Trigonal YbGeP2 from first principles

YbGeP2 was modelled from EuGeP2 (P3m1; itself made from GaN by substitution) by replacing Eu by Yb.

How was it computed?
PBEsol: plane-wave DFT (VASP), gave the structure
PET-OMat-S: machine-learned potential, relaxed for itself
r2SCAN: meta-GGA DFT (VASP), at the PBEsol geometry

Computing times, on virtual CPUs of a shared server
Method | k-points | One run
PBEsol (VASP) | 10×10×5 | 43 s on 1 CPU
r2SCAN (VASP) | 10×10×5 | 3.9 min on 1 CPU
PET-OMat-S | n/a | under 1 s on 1 CPU
One run is the wall time to compute the 4-atom cell from scratch, at fixed geometry with those k-points, plus any analysis of its bands, orbitals and charges, which differs between methods.

The cell's proportions changed by 45% as it relaxed. A machine-learned potential finds that this structure, once disturbed, distorts and gains at least 143 meV per atom. The density of states is a broadened average over interpolated bands, and can be 20% or more from the value at the Fermi level itself. The formation energy's elemental references include orthorhombic P. PBEsol: The 4f electrons are frozen in the core as in Yb2+, so there are no 4f levels or moments; without U the 4f levels lie too near the Fermi level. r2SCAN: The 4f electrons are frozen in the core as in Yb2+, so there are no 4f levels or moments; without U the 4f levels lie too near the Fermi level. PBEsol (VASP): With the Yb_2 pseudopotential, volumes can be far from those in all-electron runs with the same functional: YbO's is 5% smaller and YbF2's over 10% smaller, while YbS's is 4% larger. The Fermi velocity is from interpolated bands, which at times puts it 10 to 20% too low. A review of the runs doubts the volume per atom, formation energy, density of states and mean Fermi velocity from PBEsol (VASP), PW91 (PySCF) and r2SCAN (VASP), as the cell's symmetry or starting geometry may have kept it from a lower structure.

What does the calculation predict?
Formation energy (eV/atom): PBEsol gives −0.137, PET-OMat-S gives −0.497
Volume per atom (Å³): PBEsol gives 23.73, PET-OMat-S gives 25.35
Density of states at E_F (states/eV per atom): PBEsol gives 0.39, r2SCAN gives 0.29
Mean Fermi velocity (10⁵ m/s): PBEsol gives 3.0, r2SCAN gives 3.0

It has no band gap in PBEsol. Local-orbital PW91 in the program PySCF disagrees on the density of states at E_F, giving 1.17 states/eV per atom.

What is known of its stability?
At 0 K, PET-OMat-S finds almost no stiffness against one strain.

Where are the atoms?
{"space_group": "P3m1 (No. 156)", "abc_angstrom": [4.405, 4.405, 5.647], "angles": [90, 90, 120], "sites": [["P", "1b", 0.3333, 0.6667, 0.8771], ["P", "1a", 0, 0, 0.4575], ["Ge", "1a", 0, 0, 0.0481], ["Yb", "1b", 0.3333, 0.6667, 0.3672]]}